Relaxed structures: ScGeSbSe4

One point defect at a time was put into ScGeSbSe4: Se vacancy (next to 3 Ge); Se vacancy (next to 3 Sc). The perfect cell has 28 atoms. Its lattice was held, and the atoms relaxed.

ScGeSbSe4 (R3m), relaxed in r2SCAN+rVV10 (VASP):
{"group": "R3m", "cell": {"a": 3.9, "c": 39.99}, "sites": [["Ge", "3a", 0, 0, 0.5682], ["Sb", "3a", 0, 0, 0.4263], ["Sc", "3a", 0, 0, 0.9996], ["Se", "3a", 0, 0, 0.1321], ["Se", "3a", 0, 0, 0.298], ["Se", "3a", 0, 0, 0.7077], ["Se", "3a", 0, 0, 0.8681]]}

ScGeSbSe4 (R3m), relaxed in rev-vdW-DF2 (VASP):
{"group": "R3m", "cell": {"a": 3.916, "c": 39.331}, "sites": [["Ge", "3a", 0, 0, 0.4316], ["Sb", "3a", 0, 0, 0.5724], ["Sc", "3a", 0, 0, 0.001], ["Se", "3a", 0, 0, 0.133], ["Se", "3a", 0, 0, 0.2929], ["Se", "3a", 0, 0, 0.7037], ["Se", "3a", 0, 0, 0.8654]]}

A neutral Se vacancy (next to 3 Ge) in ScGeSbSe4 (R3m), 28-atom cell, relaxed in r2SCAN+rVV10 (VASP):
{"group": "R3m", "cell": {"a": 7.8, "c": 39.99}, "sites": [["Ge", "3a", 0, 0, 0.4289], ["Ge", "9b", 0.1755, 0.3509, 0.7665], ["Sb", "3a", 0, 0, 0.5729], ["Sb", "9b", 0.1671, 0.3342, 0.9067], ["Sc", "3a", 0, 0, 0.0009], ["Sc", "9b", 0.1675, 0.335, 0.3345], ["Se", "3a", 0, 0, 0.2933], ["Se", "3a", 0, 0, 0.7049], ["Se", "3a", 0, 0, 0.868], ["Se", "9b", 0.0009, 0.5005, 0.2932], ["Se", "9b", 0.0039, 0.5019, 0.867], ["Se", "9b", 0.1668, 0.3336, 0.0362], ["Se", "9b", 0.1693, 0.3386, 0.462]]}

A neutral Se vacancy (next to 3 Ge) in ScGeSbSe4 (R3m), 28-atom cell, relaxed in rev-vdW-DF2 (VASP):
{"group": "R3m", "cell": {"a": 7.831, "c": 39.331}, "sites": [["Ge", "3a", 0, 0, 0.5706], ["Ge", "9b", 0.0175, 0.5088, 0.5671], ["Sb", "3a", 0, 0, 0.4287], ["Sb", "9b", 0.0011, 0.5006, 0.4279], ["Sc", "3a", 0, 0, 0.9986], ["Sc", "9b", 0.0021, 0.501, 0.9982], ["Se", "3a", 0, 0, 0.1344], ["Se", "3a", 0, 0, 0.2932], ["Se", "3a", 0, 0, 0.7061], ["Se", "9b", 0.0002, 0.5001, 0.2955], ["Se", "9b", 0.0052, 0.5026, 0.8697], ["Se", "9b", 0.1673, 0.3345, 0.0396], ["Se", "9b", 0.1692, 0.3384, 0.4691]]}

A neutral Se vacancy (next to 3 Sc) in ScGeSbSe4 (R3m), 28-atom cell, relaxed in r2SCAN+rVV10 (VASP):
{"group": "R3m", "cell": {"a": 7.8, "c": 39.99}, "sites": [["Ge", "3a", 0, 0, 0.9317], ["Ge", "9b", 0.0175, 0.5087, 0.9296], ["Sb", "3a", 0, 0, 0.074], ["Sb", "9b", 0.0056, 0.5028, 0.0738], ["Sc", "3a", 0, 0, 0.5011], ["Sc", "9b", 0.0025, 0.5012, 0.5005], ["Se", "3a", 0, 0, 0.3668], ["Se", "3a", 0, 0, 0.6245], ["Se", "3a", 0, 0, 0.7936], ["Se", "9b", 0.0002, 0.5001, 0.2029], ["Se", "9b", 0.0007, 0.5004, 0.632], ["Se", "9b", 0.0023, 0.5011, 0.3686], ["Se", "9b", 0.0061, 0.5031, 0.7943]]}

A neutral Se vacancy (next to 3 Sc) in ScGeSbSe4 (R3m), 28-atom cell, relaxed in rev-vdW-DF2 (VASP):
{"group": "R3m", "cell": {"a": 7.831, "c": 39.331}, "sites": [["Ge", "3a", 0, 0, 0.0681], ["Ge", "9b", 0.1754, 0.3507, 0.4039], ["Sb", "3a", 0, 0, 0.9275], ["Sb", "9b", 0.1705, 0.3409, 0.2612], ["Sc", "3a", 0, 0, 0.4982], ["Sc", "9b", 0.1704, 0.3408, 0.8322], ["Se", "3a", 0, 0, 0.2061], ["Se", "3a", 0, 0, 0.3741], ["Se", "3a", 0, 0, 0.6365], ["Se", "9b", 0.0004, 0.5002, 0.7951], ["Se", "9b", 0.1668, 0.3336, 0.7001], ["Se", "9b", 0.1679, 0.3357, 0.9674], ["Se", "9b", 0.1702, 0.3405, 0.5379]]}
